Relaxed structures: Ti5Nb

A uniaxial stress strained Ti5Nb along [001]. Positive strain is tensile. Indices refer to the conventional cell of the ordered crystal (Amm2). The atoms and the rest of the lattice relaxed, so that the only stress is the imposed one.

Ti5Nb (Amm2), relaxed in PBEsol (VASP):
{"group": "Amm2", "cell": {"a": 4.357, "b": 3.265, "c": 14.105}, "sites": [["Nb", "2b", 0.5, 0, 0.4687], ["Ti", "2a", 0, 0, 0.3336], ["Ti", "2a", 0, 0, 0.6668], ["Ti", "2a", 0, 0, 0.9983], ["Ti", "2b", 0.5, 0, 0.1322], ["Ti", "2b", 0.5, 0, 0.8002]]}

Ti5Nb (Amm2), -1% uniaxial strain along [001], relaxed in r2SCAN (VASP):
{"group": "Amm2", "cell": {"a": 4.422, "b": 3.286, "c": 14.338}, "sites": [["Nb", "2b", 0.5, 0, 0.532], ["Ti", "2a", 0, 0, 0.0008], ["Ti", "2a", 0, 0, 0.3323], ["Ti", "2a", 0, 0, 0.6649], ["Ti", "2b", 0.5, 0, 0.2008], ["Ti", "2b", 0.5, 0, 0.8693]]}

Ti5Nb (Amm2), -1% uniaxial strain along [001], relaxed in PBEsol (VASP):
{"group": "Amm2", "cell": {"a": 4.36, "b": 3.285, "c": 13.964}, "sites": [["Nb", "2b", 0.5, 0, 0.4693], ["Ti", "2a", 0, 0, 0.3331], ["Ti", "2a", 0, 0, 0.6663], ["Ti", "2a", 0, 0, 0.9976], ["Ti", "2b", 0.5, 0, 0.1326], ["Ti", "2b", 0.5, 0, 0.801]]}

Ti5Nb (Amm2), -2% uniaxial strain along [001], relaxed in r2SCAN (VASP):
{"group": "Amm2", "cell": {"a": 4.415, "b": 3.316, "c": 14.193}, "sites": [["Nb", "2b", 0.5, 0, 0.4686], ["Ti", "2a", 0, 0, 0.3344], ["Ti", "2a", 0, 0, 0.6671], ["Ti", "2a", 0, 0, 0.9983], ["Ti", "2b", 0.5, 0, 0.1313], ["Ti", "2b", 0.5, 0, 0.8002]]}

Ti5Nb (Amm2), -2% uniaxial strain along [001], relaxed in PBEsol (VASP):
{"group": "Amm2", "cell": {"a": 4.363, "b": 3.307, "c": 13.823}, "sites": [["Nb", "2b", 0.5, 0, 0.4699], ["Ti", "2a", 0, 0, 0.3325], ["Ti", "2a", 0, 0, 0.6657], ["Ti", "2a", 0, 0, 0.9969], ["Ti", "2b", 0.5, 0, 0.1331], ["Ti", "2b", 0.5, 0, 0.8018]]}

Ti5Nb (Amm2), -3% uniaxial strain along [001], relaxed in r2SCAN (VASP):
{"group": "Amm2", "cell": {"a": 4.413, "b": 3.344, "c": 14.048}, "sites": [["Nb", "2b", 0.5, 0, 0.4693], ["Ti", "2a", 0, 0, 0.3336], ["Ti", "2a", 0, 0, 0.6663], ["Ti", "2a", 0, 0, 0.9974], ["Ti", "2b", 0.5, 0, 0.1319], ["Ti", "2b", 0.5, 0, 0.8012]]}

Ti5Nb (Amm2), -3% uniaxial strain along [001], relaxed in PBEsol (VASP):
{"group": "Amm2", "cell": {"a": 4.358, "b": 3.336, "c": 13.682}, "sites": [["Nb", "2b", 0.5, 0, 0.4705], ["Ti", "2a", 0, 0, 0.3317], ["Ti", "2a", 0, 0, 0.6651], ["Ti", "2a", 0, 0, 0.9962], ["Ti", "2b", 0.5, 0, 0.1338], ["Ti", "2b", 0.5, 0, 0.8026]]}

Ti5Nb (Amm2), -3% uniaxial strain along [001], other dimensions held, relaxed in r2SCAN (VASP):
{"group": "Amm2", "cell": {"a": 4.434, "b": 3.253, "c": 14.048}, "sites": [["Nb", "2b", 0.5, 0, 0.4688], ["Ti", "2a", 0, 0, 0.3343], ["Ti", "2a", 0, 0, 0.6669], ["Ti", "2a", 0, 0, 0.9982], ["Ti", "2b", 0.5, 0, 0.1313], ["Ti", "2b", 0.5, 0, 0.8003]]}

Ti5Nb (Amm2), -3% uniaxial strain along [001], other dimensions held, relaxed in PBEsol (VASP):
{"group": "Amm2", "cell": {"a": 4.357, "b": 3.265, "c": 13.682}, "sites": [["Nb", "2b", 0.5, 0, 0.5298], ["Ti", "2a", 0, 0, 0.0033], ["Ti", "2a", 0, 0, 0.3347], ["Ti", "2a", 0, 0, 0.668], ["Ti", "2b", 0.5, 0, 0.198], ["Ti", "2b", 0.5, 0, 0.8665]]}
